Relaxed structures: SnN2

In SnN2, a fraction x of the N atoms was replaced by P. Every composition used one cell of 12 atoms with 8 of these sites, and the atoms and the lattice relaxed.

SnN2 (Pa-3), relaxed in r2SCAN (VASP):
{"group": "Pa-3", "cell": {"a": 5.091}, "sites": [["N", "8c", 0.0842, 0.5842, 0.9158], ["Sn", "4a", 0, 0, 0]]}

SnN2 (Pa-3), relaxed in PBEsol (VASP):
{"group": "Pa-3", "cell": {"a": 5.091}, "sites": [["N", "8c", 0.083, 0.583, 0.917], ["Sn", "4a", 0, 0, 0]]}

Sn2PN3 (P21), relaxed in PBEsol (VASP):
{"group": "P2_1", "cell": {"a": 5.383, "b": 5.421, "c": 5.587, "beta": 91.86}, "sites": [["N", "2a", 0.0948, 0.9074, 0.3474], ["N", "2a", 0.4189, 0.4242, 0.3389], ["N", "2a", 0.4328, 0.0761, 0.8002], ["P", "2a", 0.0856, 0.5855, 0.8455], ["Sn", "2a", 0.0092, 0.0191, 0.7172], ["Sn", "2a", 0.479, 0.9876, 0.259]]}

Sn4P5N3 (R3), relaxed in PBEsol (VASP):
{"group": "R3", "cell": {"a": 8.367, "c": 9.971}, "sites": [["N", "9b", 0.057, 0.6083, 0.5275], ["P", "3a", 0, 0, 0.4002], ["P", "3a", 0, 0, 0.6117], ["P", "9b", 0.1018, 0.3849, 0.8039], ["Sn", "3a", 0, 0, 0.9815], ["Sn", "9b", 0.0005, 0.5393, 0.0041]]}

Sn4P7N (R3), unstable to distortion according to a learned potential, relaxed in PBEsol (VASP):
{"group": "R3", "cell": {"a": 8.666, "c": 10.848}, "sites": [["N", "3a", 0, 0, 0.4184], ["P", "3a", 0, 0, 0.5755], ["P", "9b", 0.0351, 0.2707, 0.8641], ["P", "9b", 0.1006, 0.6956, 0.8007], ["Sn", "3a", 0, 0, 0.9944], ["Sn", "9b", 0.0255, 0.512, 0.0058]]}

SnP2 (Pa-3), relaxed in r2SCAN (VASP):
{"group": "Pa-3", "cell": {"a": 6.32}, "sites": [["P", "8c", 0.0974, 0.5974, 0.9026], ["Sn", "4a", 0, 0, 0]]}
